Crystal record: SrPb3Zr4Se12 (Pm)

This crystal was built from SrZrSe3 (Pnma) by replacing 75% of the Sr by Pb in an ordered pattern.

How was it computed?
Structure relaxed by r2SCAN in the program VASP. Also run on that structure: the hybrid HSE06 (VASP). Relaxed separately: PBEsol (VASP).

Computing times, on virtual CPUs of a shared Intel Xeon server
Method | k-points | One run
r2SCAN (VASP) | 2×5×2 | not given
r2SCAN (GPAW) | 2×5×2 | 26 min on 8 CPUs
PBEsol (VASP) | 2×5×2 | not given
TASK (VASP) | 2×5×2 | not given
HSE06 (VASP) | 1×3×1 | not given
sX-LDA (VASP) | 1×3×1 | not given
One run is the wall time to compute the 20-atom cell from scratch, at fixed geometry with those k-points, plus any analysis of its bands, orbitals and charges, which differs between methods.

Spin-orbit coupling is left out of the properties listed below, though the crystal holds Pb.

Where are the atoms?
The crystal is monoclinic (Pm). Its primitive cell in POSCAR format:
SrPb3Zr4Se12
1.0
-0.0182 0 -9.4421
0 3.9646 0
14.6313 0 0.0299
Se Pb Sr Zr
12 3 1 4
Direct
0.7385 0.25 0.2794
0.2775 0.75 0.7154
0.7834 0.75 0.7876
0.2198 0.25 0.2175
0.8344 0.25 0.0177
0.1679 0.75 0.9878
0.6698 0.75 0.5062
0.3366 0.25 0.4855
0.9917 0.25 0.6076
0.0179 0.75 0.3918
0.5129 0.75 0.1075
0.4886 0.25 0.8949
0.4795 0.25 0.6667
0.5211 0.75 0.3146
0.9871 0.25 0.8408
0.9779 0.75 0.1714
0.8412 0.25 0.4531
0.1698 0.75 0.5481
0.6602 0.75 0.9481
0.3243 0.25 0.0584

What does the calculation predict?
Property | r2SCAN | HSE06 | PBEsol
Band gap (eV) | 0.99 | 1.43 | 0.37
Formation energy (eV/atom) | −1.367 | n/a | −1.142
Volume per atom (Å³) | 27.39 | n/a | 25.65
Harmonic-mean electron mass (m_e) | 0.747 | n/a | 0.620
Harmonic-mean hole mass (m_e) | 0.65 | n/a | 0.46

In r2SCAN the gap is direct; the valence edge is mainly Se p; the conduction edge is mainly Zr d.